Fe3CoPt5Ni3 (P2/m)

The starting structure is that of FePt2Ni (P4/mmm), with 1/6 of the Pt replaced by Co in one ordered arrangement.

How was it computed?
The geometry is from PBE (420 eV cutoff) under symmetry constraints. Single-point runs followed with r2SCAN+rVV10. Values from the machine-learned potential MACE-MPA-0 follow a separate relaxation.

Computing times, on virtual CPUs of a shared Intel Xeon (Granite Rapids) server
Method | k-points | One run
PBE | 6×8×4 | 77 s on 16 CPUs
r2SCAN+rVV10 | 6×8×4 | 3.2 min on 8 CPUs
MACE-MPA-0 | n/a | under 1 s on 1 CPU
One run is the wall time to compute the 12-atom cell from scratch, at fixed geometry with those k-points, plus any analysis of its bands, orbitals and charges, which differs between methods.

The density of states is a broadened average over interpolated bands, and can be 20% or more from the value at the Fermi level itself. Bulk Fe3CoPt5Ni3 was computed with parallel spins. At its relaxed geometry under PBE, the lower of two antiparallel starts ends about 25 meV per magnetic atom higher, and no other order was tried.

Where are the atoms?
The crystal is monoclinic (P2/m). Its primitive cell in JSON:
{"lattice_angstrom": [[5.3209, 0.0, -0.0263], [0.0, 3.7874, 0.0], [-2.2356, 0.0, 7.9742]], "species": ["Fe", "Fe", "Fe", "Co", "Ni", "Ni", "Ni", "Pt", "Pt", "Pt", "Pt", "Pt"], "fractional": [[0.0, 0.0, 0.0], [0.6632, 0.0, 0.3387], [0.3368, 0.0, 0.6613], [0.5, 0.5, 0.5], [0.3384, 0.5, 0.1719], [0.0, 0.5, 0.5], [0.6616, 0.5, 0.8281], [0.8359, 0.5, 0.169], [0.1799, 0.0, 0.3404], [0.8201, 0.0, 0.6596], [0.1641, 0.5, 0.831], [0.5, 0.0, 0.0]]}

What is known of its stability?
At 0 K, MACE-MPA-0 finds no imaginary vibration in a supercell of 48 atoms.

What does the calculation predict?
Property | Method and value
Formation energy (eV/atom) | PBE gives −0.187, MACE-MPA-0 gives −0.187
Bulk modulus (GPa) | MACE-MPA-0 gives 215
Density of states within 0.4 eV of E_F (states/eV per atom) | PBE gives 0.84, r2SCAN+rVV10 gives 0.53